Relaxed structures: RbSc5Te8

In RbSc5Te8, a fraction x of the Te atoms was replaced by Se. Every composition used one cell of 14 atoms with 8 of these sites, and the atoms and the lattice relaxed.

RbSc5Te7Se (Cm), relaxed in PBEsol (VASP):
{"group": "Cm", "cell": {"a": 20.781, "b": 4.087, "c": 10.184, "beta": 106.03}, "sites": [["Rb", "2a", 0.0037, 0, 0.9948], ["Sc", "2a", 0.1539, 0, 0.4767], ["Sc", "2a", 0.2072, 0, 0.8457], ["Sc", "2a", 0.3015, 0.5, 0.1613], ["Sc", "2a", 0.3438, 0.5, 0.5197], ["Sc", "2a", 0.4935, 0, 0.4894], ["Se", "2a", 0.4215, 0.5, 0.3507], ["Te", "2a", 0.073, 0, 0.6629], ["Te", "2a", 0.0786, 0.5, 0.3076], ["Te", "2a", 0.1655, 0.5, 0.9986], ["Te", "2a", 0.2394, 0.5, 0.6603], ["Te", "2a", 0.2588, 0, 0.335], ["Te", "2a", 0.3432, 0, 0.008], ["Te", "2a", 0.4164, 0, 0.6893]]}

RbSc5Te4Se4 (Cm), relaxed in PBEsol (VASP):
{"group": "Cm", "cell": {"a": 20.44, "b": 3.972, "c": 9.913, "beta": 105.07}, "sites": [["Rb", "2a", 0.0052, 0, 0.9846], ["Sc", "2a", 0.1539, 0, 0.4838], ["Sc", "2a", 0.2136, 0, 0.8451], ["Sc", "2a", 0.3019, 0.5, 0.1573], ["Sc", "2a", 0.3398, 0.5, 0.5319], ["Sc", "2a", 0.4899, 0, 0.5027], ["Se", "2a", 0.1793, 0.5, 0.9877], ["Se", "2a", 0.2331, 0.5, 0.6523], ["Se", "2a", 0.4082, 0, 0.6752], ["Se", "2a", 0.4198, 0.5, 0.3553], ["Te", "2a", 0.073, 0, 0.68], ["Te", "2a", 0.0759, 0.5, 0.3093], ["Te", "2a", 0.2558, 0, 0.3318], ["Te", "2a", 0.3506, 0, 0.003]]}

RbSc5Te2Se6 (Cm), relaxed in PBEsol (VASP):
{"group": "Cm", "cell": {"a": 20.25, "b": 3.917, "c": 9.657, "beta": 103.92}, "sites": [["Rb", "2a", 0.0033, 0, 0.988], ["Sc", "2a", 0.0062, 0.5, 0.5025], ["Sc", "2a", 0.1582, 0, 0.4715], ["Sc", "2a", 0.196, 0, 0.8546], ["Sc", "2a", 0.2839, 0.5, 0.1562], ["Sc", "2a", 0.3499, 0.5, 0.5239], ["Se", "2a", 0.077, 0, 0.6568], ["Se", "2a", 0.0901, 0.5, 0.3237], ["Se", "2a", 0.1578, 0.5, 0.0008], ["Se", "2a", 0.267, 0, 0.3525], ["Se", "2a", 0.3212, 0, 0.0098], ["Se", "2a", 0.419, 0, 0.6742], ["Te", "2a", 0.2429, 0.5, 0.6723], ["Te", "2a", 0.4275, 0.5, 0.3132]]}

RbSc5Se8 (C2/m), relaxed in PBEsol (VASP):
{"group": "C2/m", "cell": {"a": 19.716, "b": 3.843, "c": 9.474, "beta": 104.09}, "sites": [["Rb", "2a", 0, 0, 0], ["Sc", "2d", 0, 0.5, 0.5], ["Sc", "4i", 0.1562, 0, 0.4692], ["Sc", "4i", 0.2043, 0, 0.8447], ["Se", "4i", 0.0759, 0, 0.6602], ["Se", "4i", 0.0843, 0.5, 0.3147], ["Se", "4i", 0.1661, 0.5, 0.9976], ["Se", "4i", 0.2351, 0.5, 0.6559]]}
